Relaxed structures: Sr2ZrRuO6

A uniaxial stress strained Sr2ZrRuO6 along [100]. Positive strain is tensile. Indices refer to the conventional cell of the ordered crystal (C2/m). The atoms and the rest of the lattice relaxed, so that the only stress is the imposed one.

Sr2ZrRuO6 (C2/m), +1% uniaxial strain along [100], spin-polarized, relaxed in PBE (Quantum ESPRESSO):
{"group": "C2/m", "cell": {"a": 9.894, "b": 5.703, "c": 5.767, "beta": 125.08}, "sites": [["O", "4i", 0.2448, 0, 0.6872], ["O", "8j", 0.0305, 0.2447, 0.775], ["Ru", "2c", 0, 0, 0.5], ["Sr", "4i", 0.2495, 0.5, 0.7529], ["Zr", "2b", 0, 0.5, 0]]}

Sr2ZrRuO6 (C2/m), +2% uniaxial strain along [100], spin-polarized, relaxed in PBE (Quantum ESPRESSO):
{"group": "C2/m", "cell": {"a": 9.866, "b": 5.69, "c": 5.778, "beta": 124.5}, "sites": [["O", "4i", 0.2452, 0, 0.6888], ["O", "8j", 0.0299, 0.2443, 0.7744], ["Ru", "2c", 0, 0, 0.5], ["Sr", "4i", 0.2498, 0, 0.2479], ["Zr", "2b", 0, 0.5, 0]]}

Sr2ZrRuO6 (C2/m), +3% uniaxial strain along [100], spin-polarized, relaxed in PBE (Quantum ESPRESSO):
{"group": "C2/m", "cell": {"a": 9.839, "b": 5.678, "c": 5.79, "beta": 123.92}, "sites": [["O", "4i", 0.2456, 0, 0.6902], ["O", "8j", 0.0292, 0.244, 0.7737], ["Ru", "2c", 0, 0, 0.5], ["Sr", "4i", 0.2492, 0, 0.2489], ["Zr", "2b", 0, 0.5, 0]]}

Sr2ZrRuO6 (C2/m), +3% uniaxial strain along [100], other dimensions held, spin-polarized, relaxed in PBE (Quantum ESPRESSO):
{"group": "C2/m", "cell": {"a": 9.956, "b": 5.715, "c": 5.814, "beta": 124.34}, "sites": [["O", "4i", 0.2452, 0, 0.6919], ["O", "8j", 0.0281, 0.2444, 0.7726], ["Ru", "2c", 0, 0, 0.5], ["Sr", "4i", 0.2498, 0.5, 0.7511], ["Zr", "2b", 0, 0.5, 0]]}
